EuPd2AsP (Cmcm)

EuPd2AsP was modelled from EuPd2P2 (I4/mmm) by replacing 50% of the P by As in an ordered pattern.

Method
Structure relaxed by PBEsol in our DFT code. Relaxed separately: the hybrid HSE06 (our DFT code).

Computing times, on virtual CPUs of a shared AMD EPYC server
Method | k-points | One run
PBEsol (our DFT code) | 6×6×5 | 1.7 min on 1 CPU
r2SCAN (our DFT code) | 6×6×5 | 1.7 min on 1 CPU
SCAN+rVV10 (VASP) | 6×6×5 | not given
HSE06 (our DFT code) | 6×6×5 | 1.8 min on 12 CPUs
HISS (our DFT code) | 6×6×5 | 1.9 min on 12 CPUs
One run is the wall time to compute the 10-atom cell from scratch, at fixed geometry with those k-points, plus any analysis of its bands, orbitals and charges, which differs between methods.

The formation energy's elemental references include orthorhombic P. PBEsol: Without U the 4f levels lie too near the Fermi level. HSE06: An open 4f shell can settle in one of several states, which need not be the lowest. HSE06 tends to make a metal's bands too wide and its moments too large, so a GGA is often nearer to measurement. Bulk EuPd2AsP was computed with parallel spins. At its relaxed geometry under PBEsol, the lower of two antiparallel starts ends within 15 meV per magnetic atom, so the true order is left open.

Properties
Method | Formation energy (eV/atom) | Spin moment per atom (μB) | Volume per atom (Å³) | Bulk modulus (GPa)
PBEsol | −0.925 | 1.34 | 17.64 | 113
HSE06 | −0.972 | 1.38 | 18.35 | n/a

It has no band gap in PBEsol, and the states at the Fermi level are mainly Eu f. It has none in HSE06 or HISS either.

Stability
At 0 K, PBEsol finds no imaginary vibration at the zone centre. Its PBEsol energy of mixing from EuPd2P2 and EuPd2As2 in the I4/mmm structure is +5 meV/atom.

Structure
The crystal is orthorhombic (Cmcm). Its primitive cell in JSON:
{"lattice_angstrom": [[-2.1197, -2.1197, -4.9821], [2.1197, 2.1197, -4.9821], [4.1752, -4.1752, 0.0]], "species": ["As", "As", "P", "P", "Pd", "Pd", "Pd", "Pd", "Eu", "Eu"], "fractional": [[0.1135, 0.1135, 0.5], [0.3865, 0.3865, 0.0], [0.623, 0.623, 0.0], [0.877, 0.877, 0.5], [0.5131, 0.9869, 0.75], [0.9869, 0.5131, 0.25], [0.9869, 0.5131, 0.75], [0.5131, 0.9869, 0.25], [0.0008, 0.0008, 0.0], [0.4992, 0.4992, 0.5]]}